Relaxed structures: CuNbO3

In CuNbO3, a fraction x of the Cu atoms was replaced by Ag. Every composition used one cell of 20 atoms with 4 of these sites, and the atoms and the lattice relaxed.

Cu3AgNb4O12 (P1), relaxed in PBEsol (GPAW):
20
Lattice="5.6244 0.0009 0.0095 0.0006 5.1556 -0.0251 -0.6253 -0.0375 7.6816" pbc="T T T"
Ag 5.575 0.006 0.029
O 0.003 2.971 0.061
O 3.833 1.641 1.509
O 1.06 1.077 1.608
Nb 2.697 0.106 1.662
Nb -0.071 2.681 2.179
O 4.362 4.217 2.338
O 1.596 3.628 2.357
O 2.532 0.663 3.798
Cu 2.565 2.685 3.79
O -0.313 1.889 3.865
Cu 5.298 5.026 3.851
O 3.501 3.555 5.28
O 0.606 4.119 5.311
Nb 2.319 5.055 5.45
Nb -0.44 2.454 5.944
O 3.924 1.025 6.07
O 1.231 1.534 6.199
O 2.227 4.448 7.61
Cu 2.266 2.408 7.662

CuAgNb2O6 (P21), relaxed in PBEsol (GPAW):
{"group": "P2_1", "cell": {"a": 5.616, "b": 5.24, "c": 7.76, "beta": 93.9}, "sites": [["Ag", "2a", 0.2647, 0.4946, 0.7445], ["Cu", "2a", 0.2588, 0.5234, 0.2485], ["Nb", "2a", 0.2418, 0.0131, 0.9722], ["Nb", "2a", 0.2435, 0.9771, 0.4662], ["O", "2a", 0.0418, 0.2831, 0.54], ["O", "2a", 0.061, 0.6944, 0.057], ["O", "2a", 0.2507, 0.1283, 0.246], ["O", "2a", 0.251, 0.9213, 0.7425], ["O", "2a", 0.4466, 0.6795, 0.4467], ["O", "2a", 0.4642, 0.2853, 0.9605]]}

CuAg3Nb4O12 (P1), relaxed in PBEsol (GPAW):
20
Lattice="5.5772 0.0202 0.0828 0.0181 5.3319 0.0049 -0.5212 0.0047 7.8471" pbc="T T T"
O 0.032 3.332 0.018
Cu 5.535 0.122 0.101
O 0.942 1.07 1.51
O 3.836 1.56 1.735
Nb 2.603 0.096 1.764
Nb -0.118 2.751 2.179
O 1.485 3.785 2.276
O 4.237 4.211 2.309
O 2.553 0.397 3.909
Ag 2.62 2.672 3.943
O -0.225 2.258 3.969
Ag 5.27 5.323 4.046
O 0.889 4.186 5.604
O 3.678 3.762 5.652
Nb 2.429 5.245 5.723
O 1.303 1.548 6.195
Nb -0.338 2.579 6.167
O 4.127 1.037 6.393
O 2.332 4.943 7.845
Ag 2.371 2.675 7.853

AgNbO3 (P21/c), relaxed in r2SCAN (VASP):
{"group": "P2_1/c", "cell": {"a": 5.592, "b": 5.507, "c": 7.947, "beta": 91.26}, "sites": [["Ag", "4e", 0.26, 0.2488, 0.9974], ["Nb", "4e", 0.2452, 0.7311, 0.2274], ["O", "4e", 0.0364, 0.0348, 0.2809], ["O", "4e", 0.2506, 0.6885, 0.4973], ["O", "4e", 0.4667, 0.0331, 0.7193]]}

AgNbO3 (P21/c), relaxed in PBEsol (GPAW):
{"group": "P2_1/c", "cell": {"a": 5.574, "b": 5.437, "c": 7.902, "beta": 91.83}, "sites": [["Ag", "4e", 0.2625, 0.2498, 0.4956], ["Nb", "4e", 0.2438, 0.7278, 0.2231], ["O", "4e", 0.0406, 0.0353, 0.285], ["O", "4e", 0.2506, 0.6806, 0.4957], ["O", "4e", 0.4632, 0.04, 0.716]]}
